Relaxed structures: Cs2BrI

In Cs2BrI, a fraction x of the Cs atoms was replaced by Rb. Every composition used one cell of 8 atoms with 4 of these sites, and the atoms and the lattice relaxed.

Cs2BrI (P4/mmm), relaxed in PBEsol (VASP):
{"group": "P4/mmm", "cell": {"a": 4.378, "c": 8.777}, "sites": [["Br", "1d", 0.5, 0.5, 0.5], ["Cs", "2g", 0, 0, 0.2634], ["I", "1c", 0.5, 0.5, 0]]}

Cs2BrI (P4/mmm), relaxed in revPBE (GPAW):
{"group": "P4/mmm", "cell": {"a": 4.685, "c": 9.388}, "sites": [["Br", "1d", 0.5, 0.5, 0.5], ["Cs", "2g", 0, 0, 0.2604], ["I", "1c", 0.5, 0.5, 0]]}

Cs2BrI (P4/mmm), relaxed in PBE+D4 (CP2K):
{"group": "P4/mmm", "cell": {"a": 4.49, "c": 8.986}, "sites": [["Br", "1d", 0.5, 0.5, 0.5], ["Cs", "2g", 0, 0, 0.262], ["I", "1c", 0.5, 0.5, 0]]}

Cs3RbBr2I2 (I4mm), relaxed in revPBE (GPAW):
{"group": "I4mm", "cell": {"a": 6.559, "c": 18.586}, "sites": [["Br", "4b", 0, 0.5, 0.2512], ["Cs", "2a", 0, 0, 0.1317], ["Cs", "2a", 0, 0, 0.6297], ["Cs", "2a", 0, 0, 0.8685], ["I", "4b", 0, 0.5, 0.4976], ["Rb", "2a", 0, 0, 0.3725]]}

CsRbBrI (I4/mmm), relaxed in revPBE (GPAW):
{"group": "I4/mmm", "cell": {"a": 6.492, "c": 18.386}, "sites": [["Br", "4d", 0, 0.5, 0.25], ["Cs", "4e", 0, 0, 0.1325], ["I", "4c", 0, 0.5, 0], ["Rb", "4e", 0, 0, 0.3725]]}

CsRbBrI (I4/mmm), relaxed in PBE+D4 (CP2K):
{"group": "I4/mmm", "cell": {"a": 6.227, "c": 17.602}, "sites": [["Br", "4d", 0, 0.5, 0.25], ["Cs", "4e", 0, 0, 0.1325], ["I", "4c", 0, 0.5, 0], ["Rb", "4e", 0, 0, 0.371]]}

CsRb3Br2I2 (I4mm), relaxed in revPBE (GPAW):
{"group": "I4mm", "cell": {"a": 6.414, "c": 18.171}, "sites": [["Br", "4b", 0, 0.5, 0.252], ["Cs", "2a", 0, 0, 0.6319], ["I", "4b", 0, 0.5, 0.4976], ["Rb", "2a", 0, 0, 0.1289], ["Rb", "2a", 0, 0, 0.3693], ["Rb", "2a", 0, 0, 0.8709]]}

Rb2BrI (P4/mmm), relaxed in PBEsol (VASP):
{"group": "P4/mmm", "cell": {"a": 4.22, "c": 8.444}, "sites": [["Br", "1d", 0.5, 0.5, 0.5], ["I", "1c", 0.5, 0.5, 0], ["Rb", "2g", 0, 0, 0.2629]]}

Rb2BrI (P4/mmm), relaxed in revPBE (GPAW):
{"group": "P4/mmm", "cell": {"a": 4.482, "c": 8.971}, "sites": [["Br", "1d", 0.5, 0.5, 0.5], ["I", "1c", 0.5, 0.5, 0], ["Rb", "2g", 0, 0, 0.2605]]}

Rb2BrI (P4/mmm), relaxed in PBE+D4 (CP2K):
{"group": "P4/mmm", "cell": {"a": 4.299, "c": 8.586}, "sites": [["Br", "1d", 0.5, 0.5, 0.5], ["I", "1c", 0.5, 0.5, 0], ["Rb", "2g", 0, 0, 0.2616]]}
